Co3RhNi2 (P3m1)

This crystal was derived from Co3PtNi2 (P3m1; itself made from Ni by substitution) by replacing Pt by Rh.

Method
We optimised the atoms and lattice with plane-wave PBEsol in VASP, keeping the symmetry. We then ran r2SCAN (VASP) on the result. For comparison we relaxed it with the machine-learned potential MACE-MPA-0.

Computing times, on virtual CPUs of a shared Intel Xeon server
Method | k-points | One run
PBEsol (VASP) | 18×18×3 | not given
r2SCAN (VASP) | 18×18×3 | not given
MACE-MPA-0 | n/a | under 1 s on 1 CPU
PBEsol+DMFT (w2dynamics) | 24×24×4 | 19 min on 16 CPUs
One run is the wall time to compute the 6-atom cell from scratch, at fixed geometry with those k-points, plus any analysis of its bands, orbitals and charges, which differs between methods. DMFT's k-points and times are for primitive cells, which can have fewer atoms, and one run covers its bands and all the iterations of its loop.

The density of states is a broadened average over interpolated bands, and can be 20% or more from the value at the Fermi level itself. The spins were started parallel, and another order may lie lower.

Structure
The crystal is trigonal (P3m1). Its primitive cell in JSON:
{"lattice_angstrom": [[2.5178, 0.0, 0.0], [-1.2589, 2.1805, 0.0], [0.0, 0.0, 12.1383]], "species": ["Co", "Co", "Co", "Ni", "Ni", "Rh"], "fractional": [[0.6667, 0.3333, 0.3245], [0.3333, 0.6667, 0.6771], [0.6667, 0.3333, 0.8361], [0.0, 0.0, 0.999], [0.3333, 0.6667, 0.1636], [0.0, 0.0, 0.4997]]}

Properties
Property | Method and value
Formation energy (eV/atom) | PBEsol gives 0.066, MACE-MPA-0 gives 0.065
Spin moment per atom (μB) | PBEsol gives 1.12, r2SCAN gives 1.28
Volume per atom (Å³) | PBEsol gives 11.11, MACE-MPA-0 gives 11.71
Bulk modulus (GPa) | MACE-MPA-0 gives 205
Density of states at E_F (states/eV per atom) | PBEsol gives 1.27, r2SCAN gives 0.97

It has no band gap in PBEsol, and the states at the Fermi level are mainly Co d and Ni d. Dynamical mean-field theory (PBEsol+DMFT in w2dynamics; U = 7.3 eV and J = 0.88 eV on Co d; U = 8.5 eV and J = 0.93 eV on Ni d; U = 4.5 eV and J = 0.67 eV on Rh d) describes the paramagnet at 600 K. Such results depend on U and J. The paramagnet is a Fermi liquid. It has a mass enhancement of 2.2 and unscreened d moments of up to 0.8 μB.

Stability
At 0 K, MACE-MPA-0 finds no imaginary vibration at the zone centre. In PBEsol it is unstable against its elements.